Relaxed structures: SrHfSb2Te2

Biaxial strain was applied to SrHfSb2Te2 in the (100) plane. Positive strain is tensile. Indices refer to the conventional cell of the ordered crystal (P4mm). The atoms and the rest of the lattice relaxed, so that the only stress is the imposed one.

SrHfSb2Te2 (P4mm), relaxed in PBE (CP2K):
{"group": "P4mm", "cell": {"a": 4.317, "c": 9.432}, "sites": [["Hf", "1b", 0.5, 0.5, 0.2691], ["Sb", "2c", 0, 0.5, 0.0279], ["Sr", "1a", 0, 0, 0.7209], ["Te", "1a", 0, 0, 0.3655], ["Te", "1b", 0.5, 0.5, 0.5888]]}

SrHfSb2Te2 (P4mm), -0.75% biaxial strain in the (100) plane, relaxed in PBEsol (VASP):
{"group": "Pmm2", "cell": {"a": 4.193, "b": 4.262, "c": 9.208}, "sites": [["Hf", "1d", 0.5, 0.5, 0.732], ["Sb", "1b", 0, 0.5, 0.9746], ["Sb", "1c", 0.5, 0, 0.9721], ["Sr", "1a", 0, 0, 0.2751], ["Te", "1a", 0, 0, 0.634], ["Te", "1d", 0.5, 0.5, 0.4123]]}

SrHfSb2Te2 (P4mm), -1.5% biaxial strain in the (100) plane, relaxed in PBEsol (VASP):
{"group": "Pmm2", "cell": {"a": 4.162, "b": 4.295, "c": 9.139}, "sites": [["Hf", "1d", 0.5, 0.5, 0.7318], ["Sb", "1b", 0, 0.5, 0.9763], ["Sb", "1c", 0.5, 0, 0.9721], ["Sr", "1a", 0, 0, 0.275], ["Te", "1a", 0, 0, 0.634], ["Te", "1d", 0.5, 0.5, 0.4108]]}

SrHfSb2Te2 (P4mm), -2.25% biaxial strain in the (100) plane, relaxed in PBEsol (VASP):
{"group": "Pmm2", "cell": {"a": 4.13, "b": 4.326, "c": 9.069}, "sites": [["Hf", "1d", 0.5, 0.5, 0.7316], ["Sb", "1b", 0, 0.5, 0.9779], ["Sb", "1c", 0.5, 0, 0.9721], ["Sr", "1a", 0, 0, 0.2749], ["Te", "1a", 0, 0, 0.6342], ["Te", "1d", 0.5, 0.5, 0.4092]]}

SrHfSb2Te2 (P4mm), -2.25% biaxial strain in the (100) plane, relaxed in PBE (CP2K):
{"group": "Pmm2", "cell": {"a": 4.219, "b": 4.412, "c": 9.219}, "sites": [["Hf", "1d", 0.5, 0.5, 0.7301], ["Sb", "1b", 0, 0.5, 0.9765], ["Sb", "1c", 0.5, 0, 0.9727], ["Sr", "1a", 0, 0, 0.2784], ["Te", "1a", 0, 0, 0.6348], ["Te", "1d", 0.5, 0.5, 0.4074]]}

SrHfSb2Te2 (P4mm), -2.25% biaxial strain in the (100) plane, other dimensions held, relaxed in PBEsol (VASP):
{"group": "Pmm2", "cell": {"a": 4.13, "b": 4.225, "c": 9.069}, "sites": [["Hf", "1d", 0.5, 0.5, 0.732], ["Sb", "1b", 0, 0.5, 0.9777], ["Sb", "1c", 0.5, 0, 0.9744], ["Sr", "1a", 0, 0, 0.2736], ["Te", "1a", 0, 0, 0.6325], ["Te", "1d", 0.5, 0.5, 0.4098]]}
